Relaxed structures: ScMo2Ga4

Films of ScMo2Ga4 with (101) faces were cut to different thicknesses. Each has the bulk's composition, and bare surfaces. Indices refer to the conventional cell of the ordered crystal (I4/mmm). The in-plane lattice was held at the bulk's, and all atoms relaxed.

The (101) surface of ScMo2Ga4 (I4/mmm), 4.1 Å film, relaxed in PBEsol (GPAW):
7
Lattice="5.2985 0.0008 0 -1.3381 5.1268 0 0 0 15.4812" pbc="T T F"
Ga 1.564 0.489 6.47
Ga 3.882 3.49 6.47
Mo 4.233 0.824 6.754
Sc 1.339 3.059 7.741
Mo 5.082 0.168 8.728
Ga 2.453 0.501 9.011
Ga 4.095 2.628 9.011

The (101) surface of ScMo2Ga4 (I4/mmm), 8.2 Å film, relaxed in PBEsol (GPAW):
14
Lattice="5.2985 0.0008 0 -1.3381 5.1268 0 0 0 19.5952" pbc="T T F"
Ga 1.548 0.487 6.415
Ga 3.88 3.507 6.415
Mo 4.172 0.871 6.76
Sc 1.375 3.031 7.674
Mo 5.293 0.005 8.737
Ga 2.651 0.388 8.947
Ga 4.255 2.464 8.947
Ga 1.101 1.585 10.648
Ga 2.705 3.661 10.648
Mo 0.064 4.044 10.858
Sc 3.981 1.018 11.921
Mo 1.184 3.179 12.835
Ga 1.476 0.543 13.18
Ga 3.808 3.563 13.18

The (101) surface of ScMo2Ga4 (I4/mmm), 12.3 Å film, relaxed in PBEsol (GPAW):
21
Lattice="5.2985 0.0008 0 -1.3381 5.1268 0 0 0 23.7091" pbc="T T F"
Ga 1.552 0.486 6.415
Ga 3.882 3.504 6.415
Mo 4.181 0.864 6.752
Sc 1.38 3.028 7.672
Mo -1.332 5.122 8.748
Ga 2.653 0.39 8.93
Ga 4.253 2.463 8.93
Ga 1.106 1.609 10.588
Ga 2.684 3.651 10.588
Mo 0.036 4.065 10.872
Sc 4.017 0.991 11.855
Mo 1.361 3.042 12.838
Ga 1.629 0.372 13.121
Ga 4.012 3.458 13.121
Ga 0.082 1.591 14.779
Ga 2.442 4.646 14.779
Mo 2.729 1.986 14.961
Sc 0.017 4.08 16.037
Mo 3.852 1.118 16.957
Ga 1.183 1.495 17.294
Ga 2.813 3.605 17.294
